Relaxed structures: SrPbTi2O6

In SrPbTi2O6, every Pb atom was replaced by Ca or Sn. Each began in the structure of SrPbTi2O6, and the atoms and the lattice relaxed within its symmetry.

SrPbTi2O6 (P4mm), relaxed in r2SCAN (VASP):
{"group": "P4mm", "cell": {"a": 3.914, "c": 7.916}, "sites": [["O", "1b", 0.5, 0.5, 0.0125], ["O", "1b", 0.5, 0.5, 0.5142], ["O", "2c", 0, 0.5, 0.2585], ["O", "2c", 0, 0.5, 0.7648], ["Pb", "1a", 0, 0, 0.5321], ["Sr", "1a", 0, 0, 0.0299], ["Ti", "1b", 0.5, 0.5, 0.2768], ["Ti", "1b", 0.5, 0.5, 0.778]]}

SrCaTi2O6 (P4mm), unstable to distortion according to a learned potential, relaxed in PBEsol (VASP):
{"group": "P4mm", "cell": {"a": 3.861, "c": 7.822}, "sites": [["Ca", "1a", 0, 0, 0.5392], ["O", "1b", 0.5, 0.5, 0.0117], ["O", "1b", 0.5, 0.5, 0.5152], ["O", "2c", 0, 0.5, 0.264], ["O", "2c", 0, 0.5, 0.7541], ["Sr", "1a", 0, 0, 0.0323], ["Ti", "1b", 0.5, 0.5, 0.2812], ["Ti", "1b", 0.5, 0.5, 0.7744]]}

SrSnTi2O6 (P4mm), unstable to distortion according to a learned potential, relaxed in r2SCAN (VASP):
{"group": "P4mm", "cell": {"a": 3.879, "c": 8.222}, "sites": [["O", "1b", 0.5, 0.5, 0.5105], ["O", "1b", 0.5, 0.5, 0.9996], ["O", "2c", 0, 0.5, 0.2496], ["O", "2c", 0, 0.5, 0.7499], ["Sn", "1a", 0, 0, 0.5587], ["Sr", "1a", 0, 0, 0.0507], ["Ti", "1b", 0.5, 0.5, 0.2895], ["Ti", "1b", 0.5, 0.5, 0.7821]]}

SrSnTi2O6 (P4mm), unstable to distortion according to a learned potential, relaxed in PBE+U (SIESTA):
{"group": "P4mm", "cell": {"a": 3.967, "c": 7.99}, "sites": [["O", "1b", 0.5, 0.5, 0.0136], ["O", "1b", 0.5, 0.5, 0.5165], ["O", "2c", 0, 0.5, 0.2583], ["O", "2c", 0, 0.5, 0.7652], ["Sn", "1a", 0, 0, 0.5343], ["Sr", "1a", 0, 0, 0.0304], ["Ti", "1b", 0.5, 0.5, 0.2741], ["Ti", "1b", 0.5, 0.5, 0.7744]]}

SrCaTi2O6 (P4mm), held on the lattice of SrPbTi2O6, relaxed in PBEsol (VASP):
{"group": "P4mm", "cell": {"a": 3.898, "c": 7.907}, "sites": [["Ca", "1a", 0, 0, 0.5465], ["O", "1b", 0.5, 0.5, 0.0084], ["O", "1b", 0.5, 0.5, 0.5133], ["O", "2c", 0, 0.5, 0.2613], ["O", "2c", 0, 0.5, 0.7517], ["Sr", "1a", 0, 0, 0.0373], ["Ti", "1b", 0.5, 0.5, 0.2831], ["Ti", "1b", 0.5, 0.5, 0.7756]]}

SrCaTi2O6 (P4mm), held on the lattice of SrPbTi2O6, relaxed in r2SCAN (VASP):
{"group": "P4mm", "cell": {"a": 3.914, "c": 7.919}, "sites": [["Ca", "1a", 0, 0, 0.538], ["O", "1b", 0.5, 0.5, 0.0104], ["O", "1b", 0.5, 0.5, 0.5142], ["O", "2c", 0, 0.5, 0.2652], ["O", "2c", 0, 0.5, 0.7545], ["Sr", "1a", 0, 0, 0.0322], ["Ti", "1b", 0.5, 0.5, 0.2818], ["Ti", "1b", 0.5, 0.5, 0.7742]]}

SrCaTi2O6 (P4mm), held on the lattice of SrPbTi2O6, relaxed in PBE+U (SIESTA):
{"group": "P4mm", "cell": {"a": 3.981, "c": 7.972}, "sites": [["Ca", "1a", 0, 0, 0.5318], ["O", "1b", 0.5, 0.5, 0.0146], ["O", "1b", 0.5, 0.5, 0.5168], ["O", "2c", 0, 0.5, 0.2687], ["O", "2c", 0, 0.5, 0.7584], ["Sr", "1a", 0, 0, 0.0271], ["Ti", "1b", 0.5, 0.5, 0.2761], ["Ti", "1b", 0.5, 0.5, 0.7695]]}
